Relaxed structures: Ba2TiSnO6

One point defect at a time was put into Ba2TiSnO6: Ti vacancy; Ti interstitial; H interstitial. The perfect cell has 40 atoms. Its lattice was held, and the atoms relaxed.

A neutral Ti interstitial in Ba2TiSnO6 (Fm-3m), 40-atom cell, spin-polarized, relaxed in r2SCAN:
{"group": "R3m", "cell": {"a": 11.489, "c": 14.071}, "sites": [["Ba", "3a", 0, 0, 0.2397], ["Ba", "3a", 0, 0, 0.8245], ["Ba", "9b", 0.0014, 0.5007, 0.2468], ["Ba", "9b", 0.1668, 0.3337, 0.0797], ["O", "9b", 0.0856, 0.1713, 0.4], ["O", "9b", 0.0918, 0.1836, 0.9315], ["O", "9b", 0.1693, 0.0846, 0.0834], ["O", "9b", 0.175, 0.0875, 0.56], ["O", "18c", 0.0068, 0.2561, 0.247], ["O", "18c", 0.0905, 0.4197, 0.4106], ["Sn", "3a", 0, 0, 0.635], ["Sn", "9b", 0.0014, 0.5007, 0.4984], ["Ti", "3a", 0, 0, 0.0192], ["Ti", "3a", 0, 0, 0.4553], ["Ti", "9b", 0.1667, 0.3334, 0.3269]]}

A neutral Ti interstitial in Ba2TiSnO6 (Fm-3m), 40-atom cell, spin-polarized, relaxed in PBEsol (doubtful):
{"group": "R3m", "cell": {"a": 11.44, "c": 14.011}, "sites": [["Ba", "3a", 0, 0, 0.2422], ["Ba", "3a", 0, 0, 0.8242], ["Ba", "9b", 0.0026, 0.5013, 0.2459], ["Ba", "9b", 0.1673, 0.3346, 0.0798], ["O", "9b", 0.0853, 0.1706, 0.4], ["O", "9b", 0.0905, 0.1809, 0.933], ["O", "9b", 0.1647, 0.0824, 0.0835], ["O", "9b", 0.1767, 0.0883, 0.5598], ["O", "18c", 0.0059, 0.2559, 0.2466], ["O", "18c", 0.0905, 0.4206, 0.4105], ["Sn", "3a", 0, 0, 0.6356], ["Sn", "9b", 0.0015, 0.5007, 0.4984], ["Ti", "3a", 0, 0, 0.018], ["Ti", "3a", 0, 0, 0.4565], ["Ti", "9b", 0.167, 0.3339, 0.3267]]}

A neutral H interstitial in Ba2TiSnO6 (Fm-3m), 40-atom cell, spin-polarized, relaxed in r2SCAN:
41
Lattice="6.626 0 4.7005 -3.3238 -5.7445 4.6853 3.3238 -5.7445 -4.6853" pbc="T T T"
O 2.524 -7.122 -3.54
Sn 1.671 -8.576 -2.339
O 0.817 -10.04 -1.135
O 3.357 -8.585 -1.139
O 0.825 -7.115 -1.145
Ba 3.329 -5.748 -1.147
O 0.817 -4.332 -1.135
O 3.35 -2.878 -1.131
Ti 0 -11.473 0.016
Ti 0.028 -5.732 -0.023
Ti 5.006 -2.995 -0.019
O -0.803 -10.082 1.149
O -0.8 -7.138 1.145
O -0.803 -4.304 1.15
Ba 1.66 -8.592 1.18
O 6.608 -8.585 1.167
O 4.143 -7.232 1.197
O 1.603 -5.732 1.152
Ba 6.625 -5.748 1.191
O 4.145 -4.316 1.194
Ba 1.66 -2.869 1.175
O 6.602 -2.878 1.176
Sn -1.653 -8.608 2.347
Sn 3.307 -11.436 2.375
Sn 3.3 -5.742 2.385
Ba -0.069 -5.668 3.425
O 2.512 -10.005 3.496
Ba 4.98 -8.592 3.535
O -2.499 -7.122 3.54
O 2.48 -4.23 3.541
Ba 4.984 -2.869 3.533
O 2.497 -1.446 3.518
O 5.025 -5.732 3.579
O 2.392 -7.071 3.665
Ti 1.661 -2.875 4.696
H 1.352 -6.71 5.132
O 0.848 -7.153 5.842
O -1.689 -5.731 5.822
O 0.874 -4.327 5.806
Ba 3.432 -5.668 5.908
O 1.705 -5.731 8.23

A neutral H interstitial in Ba2TiSnO6 (Fm-3m), 40-atom cell, spin-polarized, relaxed in PBEsol:
41
Lattice="6.5976 0 4.6803 -3.3095 -5.7199 4.6652 3.3095 -5.7199 -4.6652" pbc="T T T"
O 2.516 -7.097 -3.53
O 2.507 -4.32 -3.517
Sn 1.664 -8.541 -2.329
Ba 3.293 -5.741 -1.156
O 0.809 -9.995 -1.123
O 3.349 -8.551 -1.13
O 0.821 -7.081 -1.14
O 5.776 -7.136 -1.135
O 0.81 -4.307 -1.124
O 3.359 -2.882 -1.116
Ti 0.002 -11.42 0.014
Ti 0.019 -5.701 -0.011
Ti 4.986 -3.023 -0.022
O 1.628 -11.421 1.14
O -0.797 -7.106 1.14
O -0.8 -4.293 1.145
Ba 1.642 -8.554 1.154
O 6.573 -8.551 1.157
O 4.121 -7.202 1.198
O 1.603 -5.705 1.154
Ba 6.617 -5.741 1.202
O 4.151 -4.267 1.156
O 6.557 -2.882 1.152
Ba 1.641 -2.849 1.167
Sn -1.647 -8.573 2.338
Sn 3.3 -11.395 2.355
Sn 3.279 -5.72 2.385
Ba -0.079 -5.638 3.416
O 5 -11.421 3.531
O 2.502 -9.917 3.481
Ba 4.982 -8.554 3.524
O -2.484 -7.086 3.519
O 2.48 -4.182 3.511
Ba 4.969 -2.849 3.529
O 4.994 -5.705 3.56
O 2.337 -7.042 3.713
Ti 1.653 -2.86 4.676
H 1.388 -6.733 5.051
O 0.855 -7.146 5.802
O 0.873 -4.292 5.777
Ba 3.416 -5.638 5.895
